Ni2Nb2Si3Ge (P4mm)

This crystal was built from Co2Mo2Si3Ge (P4mm; itself made from CoSi by substitution) by replacing Co by Ni, then replacing Mo by Nb.

Method
The geometry is from r2SCAN (our DFT code, 500 eV cutoff) under symmetry constraints. Values from the hybrid HSE06 (our DFT code) and PBEsol (our DFT code) follow a separate relaxation.

Computing times, on virtual CPUs of a shared AMD EPYC server
Method | k-points | One run
r2SCAN (our DFT code) | 12×12×3 | 71 s on 1 CPU
r2SCAN (VASP) | 12×12×3 | not given
PBEsol (our DFT code) | 12×12×3 | 47 s on 1 CPU
r2SCAN (our DFT code, second run) | 12×12×3 | 1.8 min on 2 CPUs
HSE06 (our DFT code) | 10×10×3 | 61 s on 4 CPUs
RPA@r2SCAN (VASP) | n/a | not given
One run is the wall time to compute the 8-atom cell from scratch, at fixed geometry with those k-points, plus any analysis of its bands, orbitals and charges, which differs between methods. The RPA's time for a cell covers about twenty starts of its program, on the primitive cell and several k-meshes, which count as one run.

A machine-learned potential finds that this structure, once disturbed, distorts and gains at least 188 meV per atom. The properties listed below are for a state with no moment on Ni. HSE06 tends to make a metal's bands too wide and its moments too large, so a GGA is often nearer to measurement. The density of states is a broadened average over interpolated bands, and can be 20% or more from the value at the Fermi level itself.

Structure
The crystal is tetragonal (P4mm). Its primitive cell in fractional coordinates:
a, b, c = 2.892, 2.892, 12.974 Å; α, β, γ = 90°, 90°, 90°
Si 0.5 0.5 0.8686
Si 0.5 0.5 0.5845
Si 0.5 0.5 0.3818
Ni 0 0 0.4852
Ni 0 0 0.286
Ge 0.5 0.5 0.1604
Nb 0 0 0.0061
Nb 0 0 0.7274

Properties
Property | Method and value
Formation energy (eV/atom) | r2SCAN gives −0.169, HSE06 gives −0.223, PBEsol gives −0.284
Volume per atom (Å³) | r2SCAN gives 13.56, HSE06 gives 13.47, PBEsol gives 13.44
Density of states at E_F (states/eV per atom) | r2SCAN gives 0.53, HSE06 gives 0.39, PBEsol gives 0.63
Highest phonon at Γ (cm⁻¹) | HSE06 gives 383, PBEsol gives 367

It has no band gap in r2SCAN. It has none in HSE06 either. The machine-learned potential MACE-MPA-0 has no result, as it relaxes the crystal to another structure.

Stability
At 0 K, PBEsol finds it unstable against strain. The RPA's numerical error is about 5 meV per atom in a crystal with a clear gap and 15 in one without, or at times three times that, so it doesn't resolve smaller differences. Its formation energies count from magnetic elements whose own energies can be 0.1 to 0.2 eV per atom off. In RPA@r2SCAN (VASP), at the r2SCAN geometry, this crystal's formation energy from the elements is −0.122 eV/atom.